Orthorhombic MnAl2Ge from first principles

The starting structure is a calculated one from the Alexandria database (agm005717630).

Method
GPAW relaxed the cell in PBEsol, with GPAW's PBE PAW data sets, plane waves to 450 eV, Gaussian smearing of 0.1 eV. That geometry also served for r2SCAN (VASP). A copy was also relaxed with the machine-learned potential PET-OMat-S.

Computing times, on virtual CPUs of a shared Intel Xeon server
Method | k-points | One run
PBEsol (GPAW) | 11×11×5 | 2.3 min on 8 CPUs
r2SCAN (VASP) | 11×11×5 | not given
SCAN+rVV10 (VASP) | 11×11×5 | not given
PET-OMat-S | n/a | under 1 s on 1 CPU
PBEsol+DMFT (w2dynamics) | 10×10×4 | not given
One run is the wall time to compute the 8-atom cell from scratch, at fixed geometry with those k-points, plus any analysis of its bands, orbitals and charges, which differs between methods. DMFT's k-points and times are for primitive cells, which can have fewer atoms, and one run covers its bands and all the iterations of its loop.

The formation energy's elemental references include antiferromagnetic fcc Mn. The density of states is a broadened average over interpolated bands, and can be 20% or more from the value at the Fermi level itself. Bulk MnAl2Ge was computed with parallel spins. At its relaxed geometry under PBEsol, one antiparallel start ends within 15 meV per magnetic atom, so the true order is left open.

Structure
The crystal is orthorhombic (Cmcm). Its primitive cell in POSCAR format:
MnAl2Ge
1.0
0 1.9115 -3.8308
0 1.9115 3.8308
7.8811 0 0
Al Mn Ge
4 2 2
Direct
0.8404 0.1596 0.5743
0.1596 0.8404 0.4257
0.1596 0.8404 0.0743
0.8404 0.1596 0.9257
0.8079 0.1921 0.25
0.1921 0.8079 0.75
0.495 0.505 0.25
0.505 0.495 0.75

Properties
Property | PBEsol | PET-OMat-S | r2SCAN
Formation energy (eV/atom) | −0.178 | −0.164 | n/a
Spin moment per atom (μB) | 0.10 | n/a | 0.20
Volume per atom (Å³) | 14.43 | 14.80 | n/a
Bulk modulus (GPa) | n/a | 119 | n/a
Density of states at E_F (states/eV per atom) | 0.46 | n/a | 0.19

It has no band gap in PBEsol, and the states at the Fermi level are mainly Mn d. Dynamical mean-field theory (PBEsol+DMFT in w2dynamics; U = 6 eV and J = 0.76 eV on Mn d) describes the paramagnet at 600 K. Such results depend on U and J. The paramagnet is a Fermi liquid. It has a mass enhancement of 1.9 and no large unscreened d moment.

Stability
At 0 K, PET-OMat-S finds no imaginary vibration in a supercell of 32 atoms.